Computed properties of SnGeSeTe (R-3m)

SnGeSeTe was modelled from SnGeSeTe (R-3m; itself made from GeSe by substitution) by rearranging the Se and Te atoms into a pattern of space group R-3m.

The geometry is from r2SCAN (VASP, 500 eV cutoff) under symmetry constraints. Values from PBEsol (VASP) and the machine-learned potential PET-MAD-S 1.6 follow a separate relaxation.

Computing times, on virtual CPUs of a shared Intel Xeon server
Method | k-points | One run
r2SCAN (VASP) | 8×8×8 | 8.7 min on 16 CPUs
PBEsol (VASP) | 8×8×8 | 4.2 min on 16 CPUs
revTPSS (VASP) | 8×8×8 | 32 min on 4 CPUs
PET-MAD-S 1.6 | n/a | under 1 s on 1 CPU
One run is the wall time to compute the 16-atom cell from scratch, at fixed geometry with those k-points, plus any analysis of its bands, orbitals and charges, which differs between methods.

A machine-learned potential finds that this structure, once disturbed, distorts and gains at least 11 meV per atom. Spin-orbit coupling is left out of the properties listed below, though the crystal holds Te. The density of states is a broadened average over interpolated bands, and can be 20% or more from the value at the Fermi level itself.

data_SnGeSeTe
_symmetry_space_group_name_H-M 'R-3m'
_symmetry_Int_Tables_number 166
_cell_length_a 4.238
_cell_length_b 4.238
_cell_length_c 83.106
_cell_angle_alpha 90
_cell_angle_beta 90
_cell_angle_gamma 120
loop_
_atom_site_label
_atom_site_fract_x
_atom_site_fract_y
_atom_site_fract_z
Ge1 0 0 0.1275
Ge2 0 0 0.3775
Se1 0 0 0.1875
Te1 0 0 0.3096
Sn1 0 0 0.2502
Sn2 0 0 0.5
Sn3 0 0 0
Te2 0 0 0.4403
Se2 0 0 0.0624

At 0 K, PET-MAD-S 1.6 finds it unstable, with imaginary vibration at the zone centre (down to 73i cm⁻¹). In r2SCAN another ordering, of space group R3m, lies 29 meV/atom lower.

Band gap (eV): r2SCAN gives 0.04, PBEsol gives 0.00
Formation energy (eV/atom): r2SCAN gives −0.185, PBEsol gives −0.252, PET-MAD-S 1.6 gives −0.192
Volume per atom (Å³): r2SCAN gives 26.93, PBEsol gives 26.00, PET-MAD-S 1.6 gives 27.12
Density of states within 0.4 eV of E_F (states/eV per atom): PBEsol gives 0.11

The r2SCAN gap is so narrow that the bands may be crossed or inverted.